Computed properties of CuPdAgIn (Pmm2)

This crystal was built from Au2AgIn (Pmmn) by making a 1 + 1 superlattice of Au and Cu (100) planes (on the ordered crystal's own axes), then replacing Au by Pd.

The geometry is from PBEsol (VASP, 500 eV cutoff) under symmetry constraints. Values from the machine-learned potential SevenNet-0 follow a separate relaxation.

Computing times, on virtual CPUs of a shared Intel Xeon server
Method | k-points | One run
PBEsol (VASP) | 8×7×6 | 2.9 min on 2 CPUs
SevenNet-0 | n/a | under 1 s on 1 CPU
One run is the wall time to compute the 8-atom cell from scratch, at fixed geometry with those k-points, plus any analysis of its bands, orbitals and charges, which differs between methods.

In a related crystal, the refractive index at 589 nm still moved on a denser k-mesh. Optical values are for the mean permittivity over polarisations, from direct transitions, broadened by 0.1 eV or more, and lack excitons, local fields and phonons. They have a k-mesh of their own (12×10×10), which can leave them a few per cent off. Free electrons have Gaussian fillings of 0.2 eV here, and an assumed damping of 0.1 eV. In tests on known metals, the reflectance of orange or red light was typically 5 points off, but up to 30 in coloured ones such as copper and gold. In tests on known crystals, the index and extinction at 193 nm were typically 0.1 off, and at times 0.6. The density of states is a broadened average over interpolated bands, and can be 20% or more from the value at the Fermi level itself.

{"space_group": "Pmm2 (No. 25)", "abc_angstrom": [4.534, 5.811, 4.76], "angles": [90, 90, 90], "sites": [["Ag", "1d", 0.5, 0.5, 0.6819], ["Ag", "1a", 0, 0, 0.3141], ["In", "1c", 0.5, 0, 0.6886], ["In", "1b", 0, 0.5, 0.3151], ["Cu", "2h", 0.5, 0.25, 0.1739], ["Pd", "2g", 0, 0.2503, 0.8263]]}

Formation energy (eV/atom): PBEsol gives −0.192, SevenNet-0 gives −0.190
Volume per atom (Å³): PBEsol gives 15.68, SevenNet-0 gives 16.59
Reflectance at 589 nm (%): PBEsol gives 61.6
Refractive index at 589 nm: PBEsol gives 1.74
Extinction coefficient at 193 nm: PBEsol gives 1.66
Bulk modulus (GPa): SevenNet-0 gives 107
Density of states at E_F (states/eV per atom): PBEsol gives 0.34

It has no band gap in PBEsol.

At 0 K, SevenNet-0 finds no imaginary vibration in a supercell of 64 atoms.